CaRuZn2 (P4/mmm)

This crystal was derived from CaRuGa2 (P4/mmm) by replacing Ga by Zn.

Structure relaxed by r2SCAN in our DFT code. Relaxed separately: the hybrid HSE06 (our DFT code).

Computing times, on virtual CPUs of a shared AMD EPYC server
Method | k-points | One run
r2SCAN (our DFT code) | 11×11×5 | 20 s on 1 CPU
r2SCAN (VASP) | 11×11×5 | not given
SCAN (VASP) | 11×11×5 | not given
HSE06 (our DFT code) | 9×9×4 | 41 s on 2 CPUs
HSE12+SOC (our DFT code) | 9×9×4 | 65 s on 8 CPUs
PBEsol+DMFT (w2dynamics) | 14×14×8 | not given
One run is the wall time to compute the 4-atom cell from scratch, at fixed geometry with those k-points, plus any analysis of its bands, orbitals and charges, which differs between methods. DMFT's k-points and times are for primitive cells, which can have fewer atoms, and one run covers its bands and all the iterations of its loop.

The plasma energy is the unscreened one, from the bands' slopes on the Fermi surface, which was sampled on a fine grid of its own, and not on the k-mesh. It is not the plasmon's energy, which is shifted by transitions between bands. Among metals that have been measured, Drude fits to optical data mostly come within 10% of such values for simple and noble metals. They are up to about 40% lower for transition metals and their compounds, and lower still for strongly correlated ones. The mean over directions is a root mean square. The product ρλ of resistivity and mean free path follows from the Fermi surface alone, which was sampled on a fine grid of its own, and not on the k-mesh. It assumes one mean free path λ for all electrons, and gives neither ρ nor λ by itself. The smaller it is, the less resistivity a thin film's or wire's surfaces add. As a guide to real films it is rough: among metals that have been measured, fits to resistivity against thickness match it for some, and are larger for most, at times tenfold. The mean over directions is a harmonic one. HSE06 tends to make a metal's bands too wide and its moments too large, so a GGA is often nearer to measurement.

The crystal is tetragonal (P4/mmm). Its primitive cell in JSON:
{"lattice_angstrom": [[3.3225, 0.0, 0.0], [0.0, 3.3225, 0.0], [0.0, 0.0, 6.242]], "species": ["Ca", "Zn", "Zn", "Ru"], "fractional": [[0.0, 0.0, 0.0], [0.5, 0.5, 0.3054], [0.5, 0.5, 0.6946], [0.0, 0.0, 0.5]]}

Formation energy (eV/atom): r2SCAN gives −0.093, HSE06 gives −0.084
Volume per atom (Å³): r2SCAN gives 17.23, HSE06 gives 17.47
Drude plasma energy (mean over directions), in eV: r2SCAN gives 2.97
Resistivity times mean free path, ρλ (mean over directions), in 10⁻¹⁶ Ω m²: r2SCAN gives 22.2

It has no band gap in r2SCAN. It has none in HSE06 or HSE12+SOC either. SOGGA11 in the program VASP disagrees on the volume per atom, giving 18.70 Å³. Dynamical mean-field theory (PBEsol+DMFT in w2dynamics; U = 4.7 eV and J = 0.62 eV on Ru d) describes the paramagnet at 600 K. Such results depend on U and J. The paramagnet is a Fermi liquid. It has a mass enhancement of 1.1 and no large unscreened d moment.

At 0 K, PBEsol in our DFT code finds an imaginary vibration in a supercell of 128 atoms, which may only come from too few k-points, though SOGGA11 in the program VASP finds no imaginary vibration at the zone centre.